BaSr4N2O2 (C2/m)

BaSr4N2O2 was derived from Sr5N2S2 (C2/m) by replacing 20% of the Sr by Ba in an ordered pattern, then replacing S by O.

How was it computed?
r2SCAN: meta-GGA DFT, gave the structure
HSE06: hybrid DFT, relaxed for itself
PBEsol: plane-wave DFT, relaxed for itself
MACE-MPA-0: machine-learned potential, relaxed for itself

Computing times, on virtual CPUs of a shared AMD EPYC server
Method | k-points | One run
r2SCAN | 5×5×4 | 79 s on 1 CPU
PBEsol | 5×5×4 | 26 s on 1 CPU
r2SCAN+D3(BJ) | 5×5×4 | 25 s on 1 CPU
HSE06 | 4×4×3 | 57 s on 1 CPU
PBEsol0 | 4×4×3 | 64 s on 1 CPU
MACE-MPA-0 | n/a | under 1 s on 1 CPU
One run is the wall time to compute the 9-atom cell from scratch, at fixed geometry with those k-points, plus any analysis of its bands, orbitals and charges, which differs between methods. Semilocal runs correct the energies, forces and stresses of HSE06 and PBEsol0 for a coarse k-mesh, and a single run's time leaves them out.

A machine-learned potential finds that this structure, once disturbed, distorts and gains at least 76 meV per atom. The HSE06 k-mesh is coarse, which can put its gap about 0.05 eV off.

Where are the atoms?
The crystal is monoclinic, C2/m (No. 12), with a = 13.039 Å, b = 4.611 Å, c = 8.269 Å, β = 128.1°. Its sites are N 4i (0.1149, 0, 0.441); O 4i (0.3830, 0, 0.023); Ba 2a (0, 0, 0); Sr 4i (0.1399, 0, 0.763), 4i (0.6283, 0, 0.349).

What does the calculation predict?
Property | r2SCAN | HSE06 | PBEsol | MACE-MPA-0
Band gap (eV) | 0.87 | 1.36 | 0.58 | n/a
Formation energy (eV/atom) | −1.482 | −1.267 | −1.382 | −1.361
Volume per atom (Å³) | 21.73 | 21.70 | 21.13 | 22.34
Harmonic-mean electron mass (m_e) | 0.352 | 0.347 | 0.312 | n/a
Highest TO phonon at Γ (cm⁻¹) | 445 | 449 | 439 | 405

In r2SCAN the gap is nearly direct; the valence edge is mainly N p. The hybrid PBEsol0 in a DFT program disagrees on the band gap, giving 2.09 eV.

What is known of its stability?
At 0 K, r2SCAN finds a vibration that is very soft or unstable, though r2SCAN+D3(BJ) in a DFT program finds no imaginary vibration at the zone centre.